Orthorhombic Na3AuCo4O8 from first principles

Na3AuCo4O8 was modelled from AuCoO2 (P63/mmc) by replacing 75% of the Au by Na in an ordered pattern.

Method
The DFT code relaxed the cell in HSE06, with the DFT code's soft PAW datasets, plane waves to 420 eV, Gaussian smearing of 0.02 eV. A copy was also relaxed with r2SCAN and the machine-learned potential PET-OMAD-S.

Computing times, on virtual CPUs of a shared AMD EPYC server
Method | k-points | One run
HSE06 | 9×9×9 | 2 min on 16 CPUs
r2SCAN | 9×9×9 | 3.1 min on 2 CPUs
r2SCAN+rVV10 | 9×9×9 | 87 s on 2 CPUs
DSH | 5×5×5 | 86 s on 4 CPUs
PET-OMAD-S | n/a | under 1 s on 1 CPU
One run is the wall time to compute the 16-atom cell from scratch, at fixed geometry with those k-points, plus any analysis of its bands, orbitals and charges, which differs between methods. One run of DSH leaves out the run for its permittivity.

An atom moved by 1.5 Å as the cell relaxed, so its bonds may not be those that it was built with. The properties listed below are for a state with no moment on Co.

Structure
Orthorhombic, Imm2 (No. 44), with a = 2.875 Å, b = 22.543 Å, c = 4.978 Å
O 4d (0, 0.1774, 0.709), 4d (0, 0.3225, 0.706), 4d (0, 0.0935, 0.374), 4d (0, 0.4098, 0.376)
Co 4d (0, 0.1337, 0.044), 4d (0, 0.3658, 0.039)
Na 4d (0, 0.2501, 0.374), 2a (0, 0, 0.378)
Au 2b (0, 1/2, 0.377)

Co has 6 O at 1.87 to 1.95 Å.

Stability
At 0 K, PBEsol in a DFT program finds it unstable, with imaginary vibration at the zone centre (down to 41i cm⁻¹).

Properties
Property | HSE06 | r2SCAN | PET-OMAD-S
Band gap (eV) | 2.40 | 1.30 | n/a
Formation energy (eV/atom) | −1.327 | −1.371 | n/a
Volume per atom (Å³) | 10.08 | 10.12 | 10.08
Harmonic-mean electron mass (m_e) | n/a | 0.978 | n/a

In HSE06 the gap is indirect. PBEsol in a DFT program disagrees on the band gap, giving 0.42 eV. The hybrid DSH in a DFT program disagrees on the band gap, giving 3.08 eV.